Relaxed structures: MnFe2Co6Si3

One point defect at a time was put into MnFe2Co6Si3: Fe-on-Si antisite (site 1 of 2); Mn-on-Co antisite (next to 2 Fe, 2 Mn and 4 Si); Co vacancy (next to 4 Fe and 4 Si). The perfect cell has 24 atoms. Its lattice was held, and the atoms relaxed.

MnFe2Co6Si3 (I4/mmm), spin-polarized, relaxed in PBE:
{"group": "I4/mmm", "cell": {"a": 3.98, "c": 16.913}, "sites": [["Co", "4d", 0, 0.5, 0.25], ["Co", "8g", 0, 0.5, 0.085], ["Fe", "4e", 0, 0, 0.3327], ["Mn", "2a", 0, 0, 0], ["Si", "2b", 0, 0, 0.5], ["Si", "4e", 0, 0, 0.1658]]}

A neutral Fe-on-Si antisite (site 1 of 2) in MnFe2Co6Si3 (I4/mmm), 24-atom cell, spin-polarized, relaxed in PBE:
{"group": "Cmmm", "cell": {"a": 5.628, "b": 16.913, "c": 5.628}, "sites": [["Co", "8m", 0.25, 0.25, 0.2485], ["Co", "16r", 0.2471, 0.0857, 0.2531], ["Fe", "2b", 0, 0.5, 0], ["Fe", "4i", 0, 0.3352, 0], ["Fe", "4j", 0, 0.1682, 0.5], ["Mn", "2a", 0, 0, 0], ["Mn", "2c", 0, 0.5, 0.5], ["Si", "2d", 0, 0, 0.5], ["Si", "4i", 0, 0.1667, 0], ["Si", "4j", 0, 0.3333, 0.5]]}

A neutral Mn-on-Co antisite (next to 2 Fe, 2 Mn and 4 Si) in MnFe2Co6Si3 (I4/mmm), 24-atom cell, spin-polarized, relaxed in PBE:
24
Lattice="-3.9798 3.9798 0 -3.9798 -3.9798 0 1.9899 1.9899 8.4566" pbc="T T T"
Mn -7.958 0 0.001
Mn -3.982 0 0.001
Co -3.98 -1.99 1.44
Co -5.97 0 1.44
Co -1.99 0 1.433
Co -3.98 1.99 1.44
Fe -1.991 -1.987 2.824
Si -3.975 0.001 2.806
Si -0.004 -0.001 2.806
Fe -1.988 1.987 2.824
Co -5.97 0 4.215
Co -1.99 0 4.225
Co -3.98 1.99 4.225
Co 0 1.99 4.228
Fe -3.989 0.001 5.635
Fe -3.971 3.979 5.635
Si -5.97 1.986 5.655
Si -1.99 1.994 5.655
Co -1.99 0 7.022
Co -3.98 1.99 7.022
Co 0 1.99 7.023
Mn -1.99 3.98 7.028
Si -3.975 3.979 8.448
Si -0.005 3.98 8.448

A neutral Co vacancy (next to 4 Fe and 4 Si) in MnFe2Co6Si3 (I4/mmm), 24-atom cell, spin-polarized, relaxed in PBE:
{"group": "C222", "cell": {"a": 5.628, "b": 16.913, "c": 5.628}, "sites": [["Co", "2a", 0, 0, 0], ["Co", "2b", 0, 0.5, 0], ["Co", "2c", 0, 0.5, 0.5], ["Co", "4g", 0, 0.1638, 0], ["Co", "4g", 0, 0.3387, 0], ["Co", "4h", 0, 0.1669, 0.5], ["Co", "4h", 0, 0.3356, 0.5], ["Fe", "8l", 0.237, 0.0788, 0.2634], ["Mn", "4k", 0.25, 0.25, 0.7543], ["Si", "4k", 0.25, 0.25, 0.2471], ["Si", "8l", 0.2466, 0.0824, 0.7459]]}
